Relaxed structures: GeC

In GeC, one C atom in 20 (site 4 of 5) was replaced by B or N. All runs used one cell of 40 atoms, in which the atoms and the lattice relaxed.

GeC (P3m1), relaxed in r2SCAN+D3(BJ)-ATM:
{"group": "P3m1", "cell": {"a": 3.218, "c": 13.182}, "sites": [["C", "1a", 0, 0, 0.0495], ["C", "1a", 0, 0, 0.4506], ["C", "1b", "1/3", "2/3", 0.2501], ["C", "1b", "1/3", "2/3", 0.8498], ["C", "1c", "2/3", "1/3", 0.6502], ["Ge", "1a", 0, 0, 0.1998], ["Ge", "1a", 0, 0, 0.6003], ["Ge", "1b", "1/3", "2/3", 0.4004], ["Ge", "1b", "1/3", "2/3", 0.9995], ["Ge", "1c", "2/3", "1/3", 0.7999]]}

B substituting for C (site 4 of 5) in GeC (P3m1), 1 in 20, relaxed in r2SCAN:
{"group": "P3m1", "cell": {"a": 6.463, "c": 13.282}, "sites": [["B", "1a", 0, 0, 0.5472], ["C", "1a", 0, 0, 0.9505], ["C", "1b", "1/3", "2/3", 0.3498], ["C", "1c", "2/3", "1/3", 0.1483], ["C", "1c", "2/3", "1/3", 0.7504], ["C", "3d", 0.0002, 0.5001, 0.5494], ["C", "3d", 0.1667, 0.3335, 0.1498], ["C", "3d", 0.168, 0.336, 0.7513], ["C", "3d", 0.3355, 0.1677, 0.3473], ["C", "3d", 0.5001, 0.0003, 0.9509], ["Ge", "1a", 0, 0, 0.3972], ["Ge", "1a", 0, 0, 0.8005], ["Ge", "1b", "1/3", "2/3", 0.2001], ["Ge", "1c", "2/3", "1/3", 0.0005], ["Ge", "1c", "2/3", "1/3", 0.6004], ["Ge", "3d", 0, 0.5, 0.8017], ["Ge", "3d", 0.1667, 0.3334, 0.0008], ["Ge", "3d", 0.1678, 0.3356, 0.6018], ["Ge", "3d", 0.3348, 0.1674, 0.1992], ["Ge", "3d", 0.5003, 0.0005, 0.3995]]}

B substituting for C (site 4 of 5) in GeC (P3m1), 1 in 20, relaxed in PBEsol:
{"group": "P3m1", "cell": {"a": 6.457, "c": 13.272}, "sites": [["B", "1a", 0, 0, 0.5472], ["C", "1a", 0, 0, 0.9504], ["C", "1b", "1/3", "2/3", 0.3498], ["C", "1c", "2/3", "1/3", 0.1483], ["C", "1c", "2/3", "1/3", 0.7504], ["C", "3d", 0.0002, 0.5001, 0.5495], ["C", "3d", 0.1667, 0.3334, 0.1498], ["C", "3d", 0.168, 0.336, 0.7512], ["C", "3d", 0.3355, 0.1678, 0.3474], ["C", "3d", 0.5001, 0.0002, 0.9509], ["Ge", "1a", 0, 0, 0.3971], ["Ge", "1a", 0, 0, 0.8004], ["Ge", "1b", "1/3", "2/3", 0.2002], ["Ge", "1c", "2/3", "1/3", 0.0004], ["Ge", "1c", "2/3", "1/3", 0.6004], ["Ge", "3d", 0.1667, 0.3334, 0.0008], ["Ge", "3d", 0.1678, 0.3356, 0.6018], ["Ge", "3d", 0.3348, 0.1674, 0.1992], ["Ge", "3d", 0.5, 0, 0.8017], ["Ge", "3d", 0.5003, 0.0006, 0.3996]]}

B substituting for C (site 4 of 5) in GeC (P3m1), 1 in 20, relaxed in r2SCAN+D3(BJ)-ATM:
{"group": "P3m1", "cell": {"a": 6.447, "c": 13.252}, "sites": [["B", "1a", 0, 0, 0.5472], ["C", "1a", 0, 0, 0.9505], ["C", "1b", "1/3", "2/3", 0.3498], ["C", "1c", "2/3", "1/3", 0.1483], ["C", "1c", "2/3", "1/3", 0.7504], ["C", "3d", 0.0002, 0.5001, 0.5494], ["C", "3d", 0.1667, 0.3335, 0.1498], ["C", "3d", 0.168, 0.336, 0.7513], ["C", "3d", 0.3355, 0.1678, 0.3474], ["C", "3d", 0.5001, 0.0003, 0.9509], ["Ge", "1a", 0, 0, 0.3972], ["Ge", "1a", 0, 0, 0.8005], ["Ge", "1b", "1/3", "2/3", 0.2001], ["Ge", "1c", "2/3", "1/3", 0.0005], ["Ge", "1c", "2/3", "1/3", 0.6004], ["Ge", "3d", 0.1667, 0.3334, 0.0008], ["Ge", "3d", 0.1678, 0.3356, 0.6018], ["Ge", "3d", 0.3348, 0.1674, 0.1992], ["Ge", "3d", 0.5, 0, 0.8017], ["Ge", "3d", 0.5003, 0.0005, 0.3995]]}

N substituting for C (site 4 of 5) in GeC (P3m1), 1 in 20, relaxed in r2SCAN:
{"group": "P3m1", "cell": {"a": 6.455, "c": 13.199}, "sites": [["C", "1a", 0, 0, 0.9507], ["C", "1b", "1/3", "2/3", 0.3501], ["C", "1c", "2/3", "1/3", 0.1508], ["C", "1c", "2/3", "1/3", 0.7494], ["C", "3d", 0.1665, 0.333, 0.7493], ["C", "3d", 0.1667, 0.3334, 0.1505], ["C", "3d", 0.3329, 0.1664, 0.3506], ["C", "3d", 0.5, 0, 0.9506], ["C", "3d", 0.5002, 0.0004, 0.5489], ["Ge", "1a", 0, 0, 0.3976], ["Ge", "1a", 0, 0, 0.8003], ["Ge", "1b", "1/3", "2/3", 0.2003], ["Ge", "1c", "2/3", "1/3", 0.0009], ["Ge", "1c", "2/3", "1/3", 0.5991], ["Ge", "3d", 0.1666, 0.3333, 0.0007], ["Ge", "3d", 0.1709, 0.3418, 0.6003], ["Ge", "3d", 0.3328, 0.1664, 0.2002], ["Ge", "3d", 0.5001, 0.0003, 0.3995], ["Ge", "3d", 0.5002, 0.0004, 0.8001], ["N", "1a", 0, 0, 0.5488]]}

N substituting for C (site 4 of 5) in GeC (P3m1), 1 in 20, relaxed in PBEsol:
{"group": "P3m1", "cell": {"a": 6.451, "c": 13.19}, "sites": [["C", "1a", 0, 0, 0.9508], ["C", "1b", "1/3", "2/3", 0.3502], ["C", "1c", "2/3", "1/3", 0.1508], ["C", "1c", "2/3", "1/3", 0.7494], ["C", "3d", 0.1665, 0.3329, 0.7493], ["C", "3d", 0.1667, 0.3335, 0.1505], ["C", "3d", 0.333, 0.1665, 0.3506], ["C", "3d", 0.5, 0, 0.9505], ["C", "3d", 0.5003, 0.0005, 0.5489], ["Ge", "1a", 0, 0, 0.3974], ["Ge", "1a", 0, 0, 0.8004], ["Ge", "1b", "1/3", "2/3", 0.2003], ["Ge", "1c", "2/3", "1/3", 0.0008], ["Ge", "1c", "2/3", "1/3", 0.5991], ["Ge", "3d", 0.1667, 0.3333, 0.0007], ["Ge", "3d", 0.1708, 0.3416, 0.6003], ["Ge", "3d", 0.3327, 0.1664, 0.2002], ["Ge", "3d", 0.5002, 0.0003, 0.3994], ["Ge", "3d", 0.5002, 0.0004, 0.8001], ["N", "1a", 0, 0, 0.5489]]}

N substituting for C (site 4 of 5) in GeC (P3m1), 1 in 20, relaxed in r2SCAN+D3(BJ)-ATM:
{"group": "P3m1", "cell": {"a": 6.44, "c": 13.168}, "sites": [["C", "1a", 0, 0, 0.9508], ["C", "1b", "1/3", "2/3", 0.3502], ["C", "1c", "2/3", "1/3", 0.1508], ["C", "1c", "2/3", "1/3", 0.7494], ["C", "3d", 0.1665, 0.3329, 0.7493], ["C", "3d", 0.1667, 0.3334, 0.1505], ["C", "3d", 0.3328, 0.1664, 0.3506], ["C", "3d", 0.5, 0, 0.9506], ["C", "3d", 0.5002, 0.0005, 0.5489], ["Ge", "1a", 0, 0, 0.3976], ["Ge", "1a", 0, 0, 0.8003], ["Ge", "1b", "1/3", "2/3", 0.2003], ["Ge", "1c", "2/3", "1/3", 0.0009], ["Ge", "1c", "2/3", "1/3", 0.599], ["Ge", "3d", 0.1666, 0.3333, 0.0007], ["Ge", "3d", 0.1709, 0.3417, 0.6003], ["Ge", "3d", 0.3327, 0.1664, 0.2002], ["Ge", "3d", 0.5002, 0.0003, 0.3994], ["Ge", "3d", 0.5002, 0.0004, 0.8001], ["N", "1a", 0, 0, 0.5488]]}
